Relaxed structures: Ti2TaAl3

Films of Ti2TaAl3 with (010) faces were cut to different thicknesses. Each has the bulk's composition, and bare surfaces. Indices refer to the conventional cell of the ordered crystal (Cmmm). On the tetragonal axes of the simpler crystal in which Ti and Ta aren't told apart, (010) is of the type {110}. The in-plane lattice was held at the bulk's, and all atoms relaxed.

Ti2TaAl3 (Cmmm), relaxed in r2SCAN+SOC:
{"group": "Cmmm", "cell": {"a": 3.986, "b": 11.925, "c": 4.077}, "sites": [["Al", "2c", 0, 0.5, 0.5], ["Al", "4j", 0, 0.1675, 0.5], ["Ta", "2a", 0, 0, 0], ["Ti", "4i", 0, 0.3341, 0]]}

The (010) surface of Ti2TaAl3 (Cmmm), 5.9 Å film, relaxed in r2SCAN:
6
Lattice="4.0767 0 0 0 3.9869 0 0 0 16.9744" pbc="T T F"
Ti 0 0 6.548
Al 2.038 1.993 6.507
Al 2.038 0 8.487
Ta 0 1.993 8.487
Ti 0 0 10.427
Al 2.038 1.993 10.467

The (010) surface of Ti2TaAl3 (Cmmm), 5.9 Å film, relaxed in PBEsol:
6
Lattice="4.0586 0 0 0 3.9686 0 0 0 16.9744" pbc="T T F"
Al 2.029 1.984 6.509
Ti 0 0 6.582
Al 2.029 0 8.487
Ta 0 1.984 8.487
Ti 0 0 10.392
Al 2.029 1.984 10.465

The (010) surface of Ti2TaAl3 (Cmmm), 5.9 Å film, relaxed in r2SCAN+SOC:
6
Lattice="4.0766 0 0 0 3.9862 0 0 0 16.9744" pbc="T T F"
Ti 0 0 6.547
Al 2.038 1.993 6.51
Al 2.038 0 8.487
Ta 0 1.993 8.487
Ti 0 0 10.427
Al 2.038 1.993 10.465

The (010) surface of Ti2TaAl3 (Cmmm), 11.9 Å film, relaxed in r2SCAN:
12
Lattice="4.0767 0 0 0 3.9869 0 0 0 22.9001" pbc="T T F"
Ti 0 0 6.506
Al 2.038 1.993 6.492
Al 2.038 0 8.42
Ta 0 1.993 8.463
Ti 0 0 10.453
Al 2.038 1.993 10.463
Al 2.038 0 12.438
Ti 0 1.993 12.447
Ta 0 0 14.437
Al 2.038 1.993 14.48
Al 2.038 0 16.408
Ti 0 1.993 16.394

The (010) surface of Ti2TaAl3 (Cmmm), 11.9 Å film, relaxed in PBEsol:
12
Lattice="4.0586 0 0 0 3.9686 0 0 0 22.9001" pbc="T T F"
Al 2.029 1.984 6.512
Ti 0 0 6.557
Al 2.029 0 8.447
Ta 0 1.984 8.487
Ti 0 0 10.458
Al 2.029 1.984 10.473
Al 2.029 0 12.428
Ti 0 1.984 12.442
Ta 0 0 14.413
Al 2.029 1.984 14.453
Ti 0 1.984 16.343
Al 2.029 0 16.388

The (010) surface of Ti2TaAl3 (Cmmm), 11.9 Å film, relaxed in r2SCAN+SOC:
12
Lattice="4.0766 0 0 0 3.9862 0 0 0 22.9001" pbc="T T F"
Ti 0 0 6.509
Al 2.038 1.993 6.495
Al 2.038 0 8.422
Ta 0 1.993 8.465
Ti 0 0 10.454
Al 2.038 1.993 10.463
Al 2.038 0 12.438
Ti 0 1.993 12.447
Ta 0 0 14.435
Al 2.038 1.993 14.479
Al 2.038 0 16.405
Ti 0 1.993 16.391

The (010) surface of Ti2TaAl3 (Cmmm), 17.8 Å film, relaxed in r2SCAN:
18
Lattice="4.0767 0 0 0 3.9869 0 0 0 28.8258" pbc="T T F"
Ti 0 0 6.492
Al 2.038 1.993 6.478
Al 2.038 0 8.403
Ta 0 1.993 8.444
Ti 0 0 10.435
Al 2.038 1.993 10.447
Al 2.038 0 12.419
Ti 0 1.993 12.432
Ta 0 0 14.413
Al 2.038 1.993 14.413
Al 2.038 0 16.407
Ti 0 1.993 16.394
Ti 0 0 18.391
Al 2.038 1.993 18.378
Al 2.038 0 20.423
Ta 0 1.993 20.381
Ti 0 0 22.333
Al 2.038 1.993 22.348

The (010) surface of Ti2TaAl3 (Cmmm), 17.8 Å film, relaxed in PBEsol:
18
Lattice="4.0586 0 0 0 3.9686 0 0 0 28.8258" pbc="T T F"
Al 2.029 1.984 6.513
Ti 0 0 6.555
Al 2.029 0 8.447
Ta 0 1.984 8.481
Ti 0 0 10.455
Al 2.029 1.984 10.475
Al 2.029 0 12.428
Ti 0 1.984 12.444
Ta 0 0 14.413
Al 2.029 1.984 14.413
Al 2.029 0 16.398
Ti 0 1.984 16.382
Ti 0 0 18.371
Al 2.029 1.984 18.351
Ta 0 1.984 20.344
Al 2.029 0 20.379
Ti 0 0 22.27
Al 2.029 1.984 22.313

The (010) surface of Ti2TaAl3 (Cmmm), 17.8 Å film, relaxed in r2SCAN+SOC:
18
Lattice="4.0766 0 0 0 3.9862 0 0 0 28.8258" pbc="T T F"
Ti 0 0 6.493
Al 2.038 1.993 6.479
Al 2.038 0 8.404
Ta 0 1.993 8.445
Ti 0 0 10.435
Al 2.038 1.993 10.447
Al 2.038 0 12.419
Ti 0 1.993 12.432
Ta 0 0 14.413
Al 2.038 1.993 14.413
Al 2.038 0 16.407
Ti 0 1.993 16.394
Ti 0 0 18.391
Al 2.038 1.993 18.379
Al 2.038 0 20.422
Ta 0 1.993 20.38
Ti 0 0 22.333
Al 2.038 1.993 22.347
